Relaxed structures: LiH2N

The amount of Mn in LiH2N was varied, by putting it in place of one Li atom in cells of 64, 32 and 16 atoms. In each cell the atoms and the lattice relaxed.

LiH2N (P42/ncm), relaxed in PBE+D2 (ABINIT):
{"group": "P4_2/ncm", "origin": 2, "cell": {"a": 3.515, "c": 9.04}, "sites": [["H", "8i", 0.0907, 0.0907, 0.809], ["Li", "4a", 0.25, 0.75, 0], ["N", "4e", 0.25, 0.25, 0.3811]]}

LiH2N (P42/ncm), relaxed in r2SCAN+rVV10 (VASP):
{"group": "P4_2/ncm", "origin": 2, "cell": {"a": 3.566, "c": 9.266}, "sites": [["H", "8i", 0.0952, 0.0952, 0.8133], ["Li", "4a", 0.25, 0.75, 0], ["N", "4e", 0.25, 0.25, 0.3852]]}

Mn substituting for Li in LiH2N (P42/ncm), 6.25% Mn, spin-polarized, relaxed in PBE+D3(BJ) (VASP):
{"group": "F222", "cell": {"a": 10.077, "b": 10.161, "c": 17.968}, "sites": [["H", "16k", 0.0433, 0.1205, 0.1563], ["H", "16k", 0.0517, 0.1189, 0.6524], ["H", "16k", 0.0968, 0.2079, 0.4019], ["H", "16k", 0.1246, 0.0479, 0.9046], ["H", "16k", 0.1328, 0.2022, 0.9057], ["H", "16k", 0.1472, 0.0617, 0.3962], ["H", "16k", 0.1978, 0.1351, 0.1536], ["H", "16k", 0.2064, 0.1255, 0.655], ["Li", "4a", 0, 0, 0], ["Li", "4c", 0.25, 0.25, 0.25], ["Li", "4d", 0.25, 0.25, 0.75], ["Li", "8e", 0.246, 0, 0.5], ["Li", "8f", 0, 0.2431, 0], ["Li", "8g", 0, 0, 0.2516], ["Li", "8h", 0.25, 0.25, 0.0055], ["Li", "8i", 0.25, 0.0007, 0.25], ["Li", "8j", 0.0025, 0.25, 0.75], ["Mn", "4b", 0, 0, 0.5], ["N", "16k", 0.1231, 0.1241, 0.1922], ["N", "16k", 0.1246, 0.1308, 0.4363], ["N", "16k", 0.127, 0.1243, 0.9425], ["N", "16k", 0.127, 0.1246, 0.6912]]}

Mn substituting for Li in LiH2N (P42/ncm), 12.5% Mn, spin-polarized, relaxed in PBE+D3(BJ) (VASP):
{"group": "I222", "cell": {"a": 5.063, "b": 5.105, "c": 18.124}, "sites": [["H", "8k", 0.0955, 0.2295, 0.6553], ["H", "8k", 0.0987, 0.2348, 0.1551], ["H", "8k", 0.2075, 0.3787, 0.8977], ["H", "8k", 0.2159, 0.4187, 0.4052], ["Li", "2a", 0, 0, 0], ["Li", "2b", 0, 0.5, 0.5], ["Li", "2d", 0, 0.5, 0], ["Li", "4i", 0, 0, 0.2493], ["Li", "4j", 0, 0.5, 0.2508], ["Mn", "2c", 0, 0, 0.5], ["N", "8k", 0.2431, 0.2418, 0.9384], ["N", "8k", 0.249, 0.2462, 0.6925]]}

Mn substituting for Li in LiH2N (P42/ncm), 25% Mn, spin-polarized, relaxed in PBE+D3(BJ) (VASP):
{"group": "C222", "cell": {"a": 5.1, "b": 5.233, "c": 9.336}, "sites": [["H", "8l", 0.1001, 0.2255, 0.3179], ["H", "8l", 0.1861, 0.3874, 0.8027], ["Li", "2b", 0, 0.5, 0], ["Li", "2c", 0, 0.5, 0.5], ["Li", "2d", 0, 0, 0.5], ["Mn", "2a", 0, 0, 0], ["N", "4k", 0.25, 0.25, 0.3907], ["N", "4k", 0.25, 0.25, 0.8749]]}

Mn substituting for Li in LiH2N (P42/ncm), 25% Mn, spin-polarized, relaxed in PBE+D2 (ABINIT):
{"group": "C222", "cell": {"a": 5.106, "b": 5.159, "c": 9.251}, "sites": [["H", "8l", 0.1017, 0.2138, 0.3151], ["H", "8l", 0.1812, 0.3882, 0.8002], ["Li", "2b", 0, 0.5, 0], ["Li", "2c", 0, 0.5, 0.5], ["Li", "2d", 0, 0, 0.5], ["Mn", "2a", 0, 0, 0], ["N", "4k", 0.25, 0.25, 0.3873], ["N", "4k", 0.25, 0.25, 0.872]]}

Mn substituting for Li in LiH2N (P42/ncm), 25% Mn, spin-polarized, relaxed in r2SCAN+rVV10 (VASP):
{"group": "C222", "cell": {"a": 5.104, "b": 5.331, "c": 9.938}, "sites": [["H", "8l", 0.099, 0.2335, 0.3305], ["H", "8l", 0.1763, 0.3786, 0.8158], ["Li", "2b", 0, 0.5, 0], ["Li", "2c", 0, 0.5, 0.5], ["Li", "2d", 0, 0, 0.5], ["Mn", "2a", 0, 0, 0], ["N", "4k", 0.25, 0.25, 0.3983], ["N", "4k", 0.25, 0.25, 0.8843]]}
